Relaxed structures: NaScBi2Sb2

The amount of Pb in NaScBi2Sb2 was varied, by putting it in place of one Bi atom (8-fold site) in cells of 30 and 12 atoms. In each cell the atoms and the lattice relaxed.

NaScBi2Sb2 (Amm2), relaxed in PBE:
{"group": "Amm2", "cell": {"a": 4.37, "b": 4.573, "c": 16.956}, "sites": [["Bi", "2a", 0, 0, 0.4467], ["Bi", "2a", 0, 0, 0.7387], ["Na", "2b", 0.5, 0, 0.8968], ["Sb", "2b", 0.5, 0, 0.2434], ["Sb", "2b", 0.5, 0, 0.572], ["Sc", "2a", 0, 0, 0.1025]]}

Pb substituting for Bi (8-fold site) in NaScBi2Sb2 (Amm2), 10% Pb, relaxed in PBE:
30
Lattice="-4.4123 2.2588 8.6094 4.4123 -2.2466 8.6126 4.394 8.9745 -0.0064" pbc="T T T"
Na 2.199 3.366 2.514
Na 2.385 7.894 2.457
Bi 0.025 1.188 3.483
Bi 4.373 5.546 3.479
Sb 2.094 10.107 5.427
Sb 2.229 1.126 5.598
Sb 2.168 5.611 5.594
Sc -0.019 3.306 6.13
Sc 4.417 3.432 6.13
Sc 0.003 7.823 6.116
Sc 4.396 7.856 6.122
Bi -0.017 10.11 8.34
Bi 4.431 1.121 8.402
Bi -0.033 5.62 8.399
Bi 0.006 1.114 8.471
Sb -2.204 3.364 8.487
Sb 2.199 3.371 8.492
Sb 6.602 3.377 8.487
Bi 4.392 5.627 8.468
Sb 6.595 7.847 8.501
Sb 2.197 7.869 8.501
Na 2.386 1.201 11.105
Na 2.011 5.544 11.101
Na 1.994 10.072 11.066
Pb 4.396 7.86 11.789
Bi -0.051 3.129 12.036
Bi 4.449 3.618 12.036
Sb 2.286 7.863 14.039
Sb 2.199 3.375 14.113
Sc -0.018 1.173 14.731

Pb substituting for Bi (8-fold site) in NaScBi2Sb2 (Amm2), 25% Pb, relaxed in PBE:
12
Lattice="4.3935 -4.4974 -0.0085 -4.3935 -4.4974 -0.0085 0 2.2182 -8.5904" pbc="T T T"
Na -2.393 -3.392 -6.109
Na 2.393 -3.392 -6.109
Pb 0 -1.331 -5.312
Bi 0 -5.471 -5.199
Sb -2.254 -5.624 -3.138
Sb 2.254 -5.624 -3.138
Sc 0 -7.762 -2.444
Sc 0 -3.491 -2.44
Bi 0 -1.139 -0.263
Bi 0 -5.614 -0.098
Sb -2.208 -3.377 -0.112
Sb 2.208 -3.377 -0.112
